Relaxed structures: HfFeZn4

In HfFeZn4, every Zn atom was replaced by Mg, Cu, Cd or Hg. Each began in the structure of HfFeZn4, and the atoms and the lattice relaxed within its symmetry.

HfFeZn4 (F-43m), relaxed in mBEEF (VASP):
{"group": "F-43m", "cell": {"a": 6.909}, "sites": [["Fe", "4c", 0.25, 0.25, 0.25], ["Hf", "4a", 0, 0, 0], ["Zn", "16e", 0.1245, 0.1245, 0.6245]]}

HfFeMg4 (F-43m), spin-polarized, not the ground state, unstable to distortion according to a learned potential, relaxed in r2SCAN (VASP):
{"group": "F-43m", "cell": {"a": 7.829}, "sites": [["Fe", "4c", 0.25, 0.25, 0.25], ["Hf", "4a", 0, 0, 0], ["Mg", "16e", 0.1249, 0.1249, 0.6249]]}

HfFeMg4 (F-43m), spin-polarized, not the ground state, unstable to distortion according to a learned potential, relaxed in mBEEF (VASP):
{"group": "F-43m", "cell": {"a": 7.821}, "sites": [["Fe", "4c", 0.25, 0.25, 0.25], ["Hf", "4a", 0, 0, 0], ["Mg", "16e", 0.1249, 0.1249, 0.6249]]}

HfFeCu4 (F-43m), spin-polarized, relaxed in PBEsol (our DFT code):
{"group": "F-43m", "cell": {"a": 6.757}, "sites": [["Cu", "16e", 0.1243, 0.1243, 0.6243], ["Fe", "4c", 0.25, 0.25, 0.25], ["Hf", "4a", 0, 0, 0]]}

HfFeCu4 (F-43m), spin-polarized, relaxed in r2SCAN (VASP):
{"group": "F-43m", "cell": {"a": 6.823}, "sites": [["Cu", "16e", 0.1242, 0.1242, 0.6242], ["Fe", "4c", 0.25, 0.25, 0.25], ["Hf", "4a", 0, 0, 0]]}

HfFeCu4 (F-43m), spin-polarized, relaxed in mBEEF (VASP):
{"group": "F-43m", "cell": {"a": 6.791}, "sites": [["Cu", "16e", 0.1244, 0.1244, 0.6244], ["Fe", "4c", 0.25, 0.25, 0.25], ["Hf", "4a", 0, 0, 0]]}

HfFeCd4 (F-43m), spin-polarized, not the ground state, unstable to distortion according to a learned potential, relaxed in r2SCAN (VASP):
{"group": "F-43m", "cell": {"a": 7.829}, "sites": [["Cd", "16e", 0.1249, 0.1249, 0.6249], ["Fe", "4c", 0.25, 0.25, 0.25], ["Hf", "4a", 0, 0, 0]]}

HfFeCd4 (F-43m), spin-polarized, not the ground state, unstable to distortion according to a learned potential, relaxed in mBEEF (VASP):
{"group": "F-43m", "cell": {"a": 7.813}, "sites": [["Cd", "16e", 0.1249, 0.1249, 0.6249], ["Fe", "4c", 0.25, 0.25, 0.25], ["Hf", "4a", 0, 0, 0]]}

HfFeHg4 (F-43m), spin-polarized, unstable to distortion according to a learned potential, relaxed in r2SCAN (VASP):
{"group": "F-43m", "cell": {"a": 7.961}, "sites": [["Fe", "4c", 0.25, 0.25, 0.25], ["Hf", "4a", 0, 0, 0], ["Hg", "16e", 0.125, 0.125, 0.625]]}

HfFeHg4 (F-43m), spin-polarized, unstable to distortion according to a learned potential, relaxed in mBEEF (VASP):
{"group": "F-43m", "cell": {"a": 7.891}, "sites": [["Fe", "4c", 0.25, 0.25, 0.25], ["Hf", "4a", 0, 0, 0], ["Hg", "16e", 0.125, 0.125, 0.625]]}

HfFeCd4 (F-43m), held on the lattice of HfFeZn4, relaxed in PBEsol (our DFT code):
{"group": "F-43m", "cell": {"a": 6.905}, "sites": [["Cd", "16e", 0.1246, 0.1246, 0.6246], ["Fe", "4c", 0.25, 0.25, 0.25], ["Hf", "4a", 0, 0, 0]]}

HfFeCd4 (F-43m), held on the lattice of HfFeZn4, relaxed in r2SCAN (VASP):
{"group": "F-43m", "cell": {"a": 6.94}, "sites": [["Cd", "16e", 0.1246, 0.1246, 0.6246], ["Fe", "4c", 0.25, 0.25, 0.25], ["Hf", "4a", 0, 0, 0]]}

HfFeCd4 (F-43m), held on the lattice of HfFeZn4, relaxed in mBEEF (VASP):
{"group": "F-43m", "cell": {"a": 6.909}, "sites": [["Cd", "16e", 0.1247, 0.1247, 0.6247], ["Fe", "4c", 0.25, 0.25, 0.25], ["Hf", "4a", 0, 0, 0]]}
